LiBiTi2O6 (P4mm)

This crystal was built from NaBiTi2O6 (Cmm2) by replacing Na by Li.

Method
We optimised the atoms and lattice with plane-wave r2SCAN in our DFT code, keeping the symmetry. We then ran the hybrid HSE06 (VASP) on the result. For comparison we relaxed it with PBEsol (VASP).

Computing times, on virtual CPUs of a shared AMD EPYC server
Method | k-points | One run
r2SCAN (our DFT code) | 5×5×6 | 34 s on 1 CPU
PBEsol (VASP) | 5×5×6 | not given
TASK (VASP) | 5×5×6 | not given
r2SCAN+D3(BJ)-ATM (our DFT code) | 5×5×6 | 24 s on 1 CPU
HSE06 (VASP) | 3×3×3 | not given
CAM-B3LYP+SOC (our DFT code) | 3×3×3 | 4.3 min on 2 CPUs
One run is the wall time to compute the 10-atom cell from scratch, at fixed geometry with those k-points, plus any analysis of its bands, orbitals and charges, which differs between methods.

A machine-learned potential finds that this structure, once disturbed, distorts and gains at least 5 meV per atom. Spin-orbit coupling is left out of the properties listed below, though the crystal holds Bi. A static permittivity above about 25 can be sensitive to the pseudopotential for Ti. Programs then differ by 10 to 40%, and two that agree can share an error.

Structure
data_LiBiTi2O6
_symmetry_space_group_name_H-M 'P4mm'
_symmetry_Int_Tables_number 99
_cell_length_a 5.298
_cell_length_b 5.298
_cell_length_c 4.521
_cell_angle_alpha 90
_cell_angle_beta 90
_cell_angle_gamma 90
loop_
_atom_site_label
_atom_site_fract_x
_atom_site_fract_y
_atom_site_fract_z
O1 0 0.5 0.8421
O2 0.2542 0.2542 0.3376
Li1 0 0 0.1699
Ti1 0 0.5 0.4624
Bi1 0.5 0.5 0.0405

Properties
Band gap (eV): r2SCAN gives 2.87, HSE06 gives 3.88, PBEsol gives 2.40
Formation energy (eV/atom): r2SCAN gives −2.651, PBEsol gives −2.538
Volume per atom (Å³): r2SCAN gives 12.69, PBEsol gives 12.41
Mean static permittivity: r2SCAN gives 35.2, PBEsol gives 47.2

In r2SCAN the gap is indirect; the valence edge is mainly O p; the conduction edge is mainly Ti d. CAM-B3LYP typically makes a semiconductor's gap 2.5 eV too wide. The hybrid CAM-B3LYP+SOC in our DFT code disagrees on the band gap, giving 6.65 eV.

Stability
At 0 K, r2SCAN finds no imaginary vibration at the zone centre, though PBEsol finds it unstable against strain.